Relaxed structures: Cu2PbSnS5

Hydrostatic pressure was applied to Cu2PbSnS5. The atoms and the lattice relaxed at each pressure.

Cu2PbSnS5 (P3m1), unstable to distortion according to a learned potential, relaxed in rev-vdW-DF2 (VASP):
{"group": "P3m1", "cell": {"a": 3.712, "c": 14.644}, "sites": [["Cu", "1b", "1/3", "2/3", 0.9078], ["Cu", "1c", "2/3", "1/3", 0.0911], ["Pb", "1a", 0, 0, 0.3104], ["S", "1a", 0, 0, 0.9936], ["S", "1b", "1/3", "2/3", 0.1658], ["S", "1b", "1/3", "2/3", 0.5985], ["S", "1c", "2/3", "1/3", 0.419], ["S", "1c", "2/3", "1/3", 0.8166], ["Sn", "1a", 0, 0, 0.6972]]}

Cu2PbSnS5 (P3m1), at 0.5 GPa, relaxed in rev-vdW-DF2 (VASP):
{"group": "P3m1", "cell": {"a": 3.705, "c": 14.547}, "sites": [["Cu", "1b", "1/3", "2/3", 0.9076], ["Cu", "1c", "2/3", "1/3", 0.0913], ["Pb", "1a", 0, 0, 0.3112], ["S", "1a", 0, 0, 0.9937], ["S", "1b", "1/3", "2/3", 0.1669], ["S", "1b", "1/3", "2/3", 0.5965], ["S", "1c", "2/3", "1/3", 0.4208], ["S", "1c", "2/3", "1/3", 0.8159], ["Sn", "1a", 0, 0, 0.696]]}

Cu2PbSnS5 (P3m1), at 0.5 GPa, relaxed in LDA (GPAW):
{"group": "P3m1", "cell": {"a": 3.629, "c": 14.15}, "sites": [["Cu", "1b", "1/3", "2/3", 0.9071], ["Cu", "1c", "2/3", "1/3", 0.0909], ["Pb", "1a", 0, 0, 0.3113], ["S", "1a", 0, 0, 0.9946], ["S", "1b", "1/3", "2/3", 0.1681], ["S", "1b", "1/3", "2/3", 0.5931], ["S", "1c", "2/3", "1/3", 0.4229], ["S", "1c", "2/3", "1/3", 0.817], ["Sn", "1a", 0, 0, 0.6949]]}

Cu2PbSnS5 (P3m1), at 1 GPa, relaxed in rev-vdW-DF2 (VASP):
{"group": "P3m1", "cell": {"a": 3.699, "c": 14.471}, "sites": [["Cu", "1b", "1/3", "2/3", 0.9075], ["Cu", "1c", "2/3", "1/3", 0.0915], ["Pb", "1a", 0, 0, 0.3118], ["S", "1a", 0, 0, 0.9939], ["S", "1b", "1/3", "2/3", 0.1677], ["S", "1b", "1/3", "2/3", 0.5951], ["S", "1c", "2/3", "1/3", 0.422], ["S", "1c", "2/3", "1/3", 0.8154], ["Sn", "1a", 0, 0, 0.6952]]}

Cu2PbSnS5 (P3m1), at 1 GPa, relaxed in LDA (GPAW):
{"group": "P3m1", "cell": {"a": 3.622, "c": 14.094}, "sites": [["Cu", "1b", "1/3", "2/3", 0.9067], ["Cu", "1c", "2/3", "1/3", 0.0912], ["Pb", "1a", 0, 0, 0.312], ["S", "1a", 0, 0, 0.9947], ["S", "1b", "1/3", "2/3", 0.1687], ["S", "1b", "1/3", "2/3", 0.5919], ["S", "1c", "2/3", "1/3", 0.4243], ["S", "1c", "2/3", "1/3", 0.8165], ["Sn", "1a", 0, 0, 0.6941]]}

Cu2PbSnS5 (P3m1), at 2 GPa, relaxed in rev-vdW-DF2 (VASP):
{"group": "P3m1", "cell": {"a": 3.685, "c": 14.336}, "sites": [["Cu", "1b", "1/3", "2/3", 0.9072], ["Cu", "1c", "2/3", "1/3", 0.0916], ["Pb", "1a", 0, 0, 0.3127], ["S", "1a", 0, 0, 0.9942], ["S", "1b", "1/3", "2/3", 0.1691], ["S", "1b", "1/3", "2/3", 0.5926], ["S", "1c", "2/3", "1/3", 0.4242], ["S", "1c", "2/3", "1/3", 0.8146], ["Sn", "1a", 0, 0, 0.6937]]}

Cu2PbSnS5 (P3m1), at 2 GPa, relaxed in LDA (GPAW):
{"group": "P3m1", "cell": {"a": 3.611, "c": 13.994}, "sites": [["Cu", "1b", "1/3", "2/3", 0.9065], ["Cu", "1c", "2/3", "1/3", 0.0913], ["Pb", "1a", 0, 0, 0.3128], ["S", "1a", 0, 0, 0.9949], ["S", "1b", "1/3", "2/3", 0.1698], ["S", "1b", "1/3", "2/3", 0.59], ["S", "1c", "2/3", "1/3", 0.4261], ["S", "1c", "2/3", "1/3", 0.8157], ["Sn", "1a", 0, 0, 0.6931]]}
